Relaxed structures: BiSb3Se3Te3

One point defect at a time was put into BiSb3Se3Te3: Se vacancy (site 2 of 3); Sb vacancy (site 1 of 3). The perfect cell has 30 atoms. Its lattice was held, and the atoms relaxed.

BiSb3Se3Te3 (Cm), relaxed in PBE+D3(BJ) (VASP):
{"group": "Cm", "cell": {"a": 7.233, "b": 4.176, "c": 19.457, "beta": 97.12}, "sites": [["Bi", "2a", 0.2986, 0.5, 0.3961], ["Sb", "2a", 0.1971, 0.5, 0.0933], ["Sb", "2a", 0.2039, 0, 0.6114], ["Sb", "2a", 0.3036, 0, 0.9089], ["Se", "2a", 0.0011, 0, 0.0028], ["Se", "2a", 0.39, 0, 0.1708], ["Se", "2a", 0.3964, 0.5, 0.6882], ["Te", "2a", 0.0033, 0.5, 0.5092], ["Te", "2a", 0.0997, 0, 0.301], ["Te", "2a", 0.1063, 0.5, 0.8182]]}

A neutral Se vacancy (site 2 of 3) in BiSb3Se3Te3 (Cm), 30-atom cell, relaxed in PBE+D3(BJ) (VASP):
29
Lattice="-6.2642 -3.6166 0 6.2642 -3.6166 0 2.0881 1.2055 19.3075" pbc="T T T"
Se -2.092 -3.619 0.024
Se -0.006 -7.222 0.051
Se 2.095 -3.628 0.051
Sb 2.085 -6.02 1.785
Sb 0.015 -2.403 1.798
Sb 4.181 -2.418 1.785
Se 0 -4.826 3.29
Se 4.172 -4.82 3.29
Se 2.095 -1.202 3.33
Te -2.068 -3.605 5.824
Te 2.055 -3.6 5.827
Te -0.002 -0.037 5.827
Bi -4.18 -2.414 7.619
Bi 4.172 -2.414 7.619
Bi 0.009 -2.406 7.772
Te -0.011 -4.877 9.883
Te 4.123 -4.804 9.883
Te 2.129 -1.182 9.868
Sb -1.995 -3.563 11.849
Sb 2.012 -3.569 11.844
Sb 0.003 -0.089 11.844
Se 2.079 -6.023 13.222
Se 4.176 -2.422 13.222
Te -0.004 -4.782 15.769
Te -2.056 -1.229 15.769
Te 2.063 -1.22 15.767
Sb -2.079 -3.611 17.531
Sb 2.086 -3.615 17.511
Sb 0 -0.002 17.511

A neutral Sb vacancy (site 1 of 3) in BiSb3Se3Te3 (Cm), 30-atom cell, relaxed in PBE+D3(BJ) (VASP):
29
Lattice="-6.2642 -3.6166 0 6.2642 -3.6166 0 2.0881 1.2055 19.3075" pbc="T T T"
Se -6.206 -3.583 0.081
Se -2.079 -3.625 0.068
Se 2.085 -3.605 0.068
Sb -4.156 -2.399 1.736
Sb 0.036 -2.405 1.718
Sb 4.2 -2.383 1.718
Se 0.002 -4.797 3.292
Se -2.051 -1.184 3.318
Se 2.111 -1.217 3.292
Te -0.015 -0.008 5.733
Te -2.1 -3.624 5.756
Te 2.076 -3.624 5.756
Bi -4.187 -2.417 7.622
Bi -0.007 -2.408 7.595
Bi 4.176 -2.419 7.595
Te -0.021 -4.814 9.87
Te -2.138 -1.235 9.859
Te 2.085 -1.228 9.87
Sb -2.102 -3.629 11.855
Sb 2.07 -3.623 11.855
Sb -0.021 -0.012 11.86
Se -4.237 -2.447 13.39
Se -0.014 -2.403 13.37
Se 4.176 -2.428 13.37
Te -2.057 -1.188 15.795
Te 0.018 -4.891 15.887
Te 2.037 -1.156 15.887
Sb -2.065 -3.593 17.443
Sb 2.12 -3.608 17.443
